Relaxed structures: Cu2InGaO4

In Cu2InGaO4, one O atom in 16 (site 4 of 4) was replaced by P or S. All runs used one cell of 32 atoms, in which the atoms and the lattice relaxed.

Cu2InGaO4 (Imm2), relaxed in r2SCAN:
{"group": "Imm2", "cell": {"a": 3.129, "b": 22.95, "c": 5.462}, "sites": [["Cu", "2a", 0, 0, 0.7054], ["Cu", "2b", 0, 0.5, 0.6374], ["Cu", "4d", 0, 0.2505, 0.3293], ["Ga", "4d", 0, 0.1257, 0], ["In", "4d", 0, 0.3756, 0.9992], ["O", "4d", 0, 0.08, 0.6929], ["O", "4d", 0, 0.1703, 0.3093], ["O", "4d", 0, 0.3303, 0.3508], ["O", "4d", 0, 0.4196, 0.647]]}

Cu2InGaO4 (Imm2), relaxed in PBEsol:
{"group": "Imm2", "cell": {"a": 3.131, "b": 22.888, "c": 5.468}, "sites": [["Cu", "2a", 0, 0, 0.7072], ["Cu", "2b", 0, 0.5, 0.6354], ["Cu", "4d", 0, 0.2505, 0.3294], ["Ga", "4d", 0, 0.1257, 0], ["In", "4d", 0, 0.3756, 0.9992], ["O", "4d", 0, 0.0797, 0.6929], ["O", "4d", 0, 0.1706, 0.3096], ["O", "4d", 0, 0.3301, 0.3507], ["O", "4d", 0, 0.4198, 0.6468]]}

P substituting for O (site 4 of 4) in Cu2InGaO4 (Imm2), 1 in 16, spin-polarized, relaxed in r2SCAN:
32
Lattice="-6.3481 -0.0041 0.0022 -3.176 0.0219 5.5054 -1.5786 11.6688 -2.7016" pbc="T T T"
Cu -7.869 11.638 -1.117
Cu -4.805 11.641 -1.119
O -7.895 9.764 -1.002
O -4.803 9.77 -0.998
Ga -6.329 3.004 0.02
Ga -3.181 2.988 0.017
In -6.349 8.599 -0.005
In -3.173 8.793 0.018
O -4.75 3.961 0.812
O -7.938 3.974 0.912
Cu -4.668 5.799 0.91
Cu -8.016 5.797 1.018
O -4.711 7.613 1.044
O -7.984 7.619 1.056
O -6.317 1.857 1.693
O -3.193 1.855 1.693
O -9.529 9.768 1.971
P -6.351 10.093 1.973
Cu -9.529 11.653 2.078
In -4.757 2.97 2.746
In -7.929 2.83 2.772
Ga -8.005 8.687 2.784
Ga -4.698 8.674 2.78
Cu -9.459 5.814 3.635
O -9.521 7.66 3.577
O -6.357 7.655 3.65
O -9.477 3.981 3.78
O -6.384 3.983 3.787
Cu -6.406 5.835 3.751
O -7.933 1.873 4.72
O -4.749 2.163 4.726
Cu -4.727 0.398 5.037

P substituting for O (site 4 of 4) in Cu2InGaO4 (Imm2), 1 in 16, spin-polarized, relaxed in PBEsol:
32
Lattice="-6.3468 -0.0037 0.0021 -3.1752 0.0067 5.5076 -1.579 11.6505 -2.7354" pbc="T T T"
Cu -7.871 11.618 -1.171
Cu -4.801 11.62 -1.172
O -7.892 9.758 -1.015
O -4.801 9.765 -1.012
Ga -6.329 2.999 -0.001
Ga -3.182 2.981 -0.003
In -6.347 8.59 -0.012
In -3.172 8.786 0.006
O -4.75 3.958 0.793
O -1.593 3.967 0.893
Cu -4.657 5.786 0.883
Cu -8.025 5.778 1.002
O -7.985 7.593 1.04
O -4.706 7.591 1.026
O -6.316 1.843 1.67
O -3.195 1.84 1.671
O -9.525 9.748 1.963
P -6.347 10.056 1.984
Cu -9.53 11.623 2.061
In -4.758 2.964 2.723
In -7.929 2.808 2.754
Ga -8.002 8.646 2.775
Ga -4.695 8.634 2.771
Cu -9.444 5.79 3.62
O -9.517 7.626 3.572
O -6.359 7.622 3.642
Cu -6.419 5.81 3.746
O -9.473 3.967 3.76
O -6.388 3.968 3.77
O -7.934 1.85 4.705
O -4.749 2.145 4.697
Cu -4.723 0.389 5.039

S substituting for O (site 4 of 4) in Cu2InGaO4 (Imm2), 1 in 16, relaxed in r2SCAN:
32
Lattice="-6.3144 0.0034 0.0004 -3.1575 0.0752 5.523 -1.5845 11.5907 -2.6084" pbc="T T T"
O -7.861 9.696 -1.016
O -4.777 9.698 -1.014
Cu -7.819 11.577 -0.995
Cu -4.821 11.579 -0.991
In -6.32 8.526 -0.027
Ga -6.304 2.987 0.103
Ga -3.171 2.988 0.101
In -3.162 8.768 0.052
O -4.735 3.963 0.896
O -7.898 3.98 0.986
Cu -4.683 5.8 1.008
Cu -7.948 5.803 1.096
O -7.93 7.638 1.109
O -4.709 7.631 1.102
O -6.289 1.861 1.785
O -3.187 1.86 1.789
S -6.314 10.061 1.883
O -9.477 9.758 2.013
Cu -9.476 11.638 2.205
In -4.741 2.97 2.843
Ga -7.948 8.691 2.822
Ga -4.691 8.678 2.823
In -7.891 2.848 2.858
O -9.474 7.648 3.589
Cu -9.423 5.813 3.682
O -6.324 7.701 3.657
Cu -6.365 5.865 3.759
O -9.437 3.991 3.867
O -6.351 4.017 3.868
O -7.892 1.926 4.822
O -4.741 2.178 4.847
Cu -4.742 0.4 5.077

S substituting for O (site 4 of 4) in Cu2InGaO4 (Imm2), 1 in 16, relaxed in PBEsol:
32
Lattice="-6.3128 0.0037 0.0008 -3.1571 0.0755 5.5293 -1.5845 11.5539 -2.6102" pbc="T T T"
O -7.857 9.674 -1.015
O -4.778 9.678 -1.013
Cu -7.806 11.541 -1.002
Cu -4.832 11.542 -0.996
In -6.319 8.491 -0.026
Ga -6.304 2.98 0.102
Ga -3.171 2.978 0.099
In -3.161 8.749 0.054
O -4.733 3.956 0.896
O -7.898 3.967 0.988
Cu -4.67 5.782 1.007
Cu -7.958 5.782 1.108
O -7.932 7.608 1.11
O -4.705 7.602 1.102
O -6.285 1.846 1.785
O -3.19 1.845 1.79
S -6.312 10.033 1.881
O -9.476 9.739 2.017
Cu -9.476 11.603 2.223
In -4.741 2.964 2.844
Ga -7.941 8.668 2.825
Ga -4.695 8.653 2.825
In -7.89 2.83 2.86
O -9.471 7.622 3.59
Cu -9.41 5.795 3.671
O -6.325 7.675 3.666
Cu -6.375 5.848 3.764
O -9.432 3.983 3.866
O -6.352 4.01 3.869
O -7.891 1.916 4.83
O -4.74 2.167 4.848
Cu -4.739 0.395 5.129
